CrAlH6 (R-3)

This crystal was modelled from CrAlF6 (R-3) by replacing F by H.

We optimised the atoms and lattice with plane-wave HSE06 in our DFT code, keeping the symmetry. We then ran PBEsol+U+SOC (VASP; U = 3.5 eV on Cr d) on the result. For comparison we relaxed it with r2SCAN (our DFT code).

Computing times, on virtual CPUs of a shared AMD EPYC server
Method | k-points | One run
HSE06 (our DFT code) | 6×6×6 | 42 s on 2 CPUs
r2SCAN (our DFT code) | 6×6×6 | 25 s on 1 CPU
PBEsol+U+SOC (VASP) | 6×6×6 | not given
mBJ (VASP) | 6×6×6 | not given
HSE12s (our DFT code) | 4×4×4 | 42 s on 1 CPU
RPA@r2SCAN (VASP) | n/a | not given
HSE06+BSE (VASP) | 7×7×7 | not given
PBEsol+DMFT (w2dynamics) | 10×10×10 | not given
One run is the wall time to compute the 8-atom cell from scratch, at fixed geometry with those k-points, plus any analysis of its bands, orbitals and charges, which differs between methods. Semilocal runs correct the energies, forces and stresses of HSE12s (our DFT code) for a coarse k-mesh, and a single run's time leaves them out. The time of a method with +BSE in its name includes its semilocal bands and screening, but not the run whose gap it borrows. The RPA's time for a cell covers about twenty starts of its program, on the primitive cell and several k-meshes, which count as one run. DMFT's k-points and times are for primitive cells, which can have fewer atoms, and one run covers its bands and all the iterations of its loop.

Bulk CrAlH6 was computed with parallel spins. At its relaxed geometry under PBEsol, the lower of two antiparallel starts ends within 15 meV per magnetic atom, so the true order is left open.

The crystal is trigonal (R-3). Its primitive cell in POSCAR format:
CrAlH6
1.0
2.2316 1.2884 3.932
-2.2316 1.2884 3.932
0 -2.5768 3.932
H Al Cr
6 1 1
Direct
0.6256 0.8737 0.2514
0.3744 0.1263 0.7486
0.8737 0.2514 0.6256
0.1263 0.7486 0.3744
0.2514 0.6256 0.8737
0.7486 0.3744 0.1263
0 0 0
0.5 0.5 0.5

Al has 6 H at 1.71 Å; Cr has 6 H at 1.71 Å.

At 0 K, HSE06 finds no imaginary vibration at the zone centre. In HSE06 it is unstable against its elements. The RPA's numerical error is about 5 meV per atom in a crystal with a clear gap and 15 in one without (40 in a magnetic metal), or at times three times that, so it doesn't resolve smaller differences. Its formation energies count from magnetic elements whose own energies can be 0.1 to 0.2 eV per atom off. In RPA@r2SCAN (VASP), at the HSE06 geometry, this crystal's formation energy from the elements is 0.088 eV/atom.

Property | HSE06 | r2SCAN | PBEsol+U+SOC
Band gap (eV) | 2.73 | 2.07 | 1.35
Formation energy (eV/atom) | 0.029 | 0.030 | n/a
Spin moment per atom (μB) | 0.38 | 0.38 | 0.37
Volume per atom (Å³) | 8.48 | 8.44 | n/a
Harmonic-mean electron mass (m_e) | n/a | 0.793 | 0.714
Harmonic-mean hole mass (m_e) | n/a | 0.66 | 0.69

PBEsol in our DFT code disagrees on the volume per atom, giving 7.72 Å³. Dynamical mean-field theory (PBEsol+DMFT in w2dynamics; U = 5.7 eV and J = 0.7 eV on Cr d) describes the paramagnet at 600 K. Such results depend on U and J, and a gap is typically 0.6 eV off. The paramagnet is an insulator, whose states are 15% Cr d just below the gap and 42% just above. It has a gap of about 1.6 eV and unscreened d moments of up to 3.3 μB. Excitons were added by the Bethe-Salpeter equation (HSE06+BSE, in VASP), on r2SCAN bands moved rigidly to the gap of HSE06. In tests, such excitons' binding energies lay 10 to 90% above those of published calculations. The ions are held still. In a polar crystal their screening weakens the real binding, at times severalfold if it is well under 1 eV. In a magnet the binding energy is rough, and excitons that flip a spin are left out. In HSE06+BSE, the lowest direct exciton's binding energy is 1.44 eV. The binding energy counts from the smallest direct gap, and that exciton is dark or weak.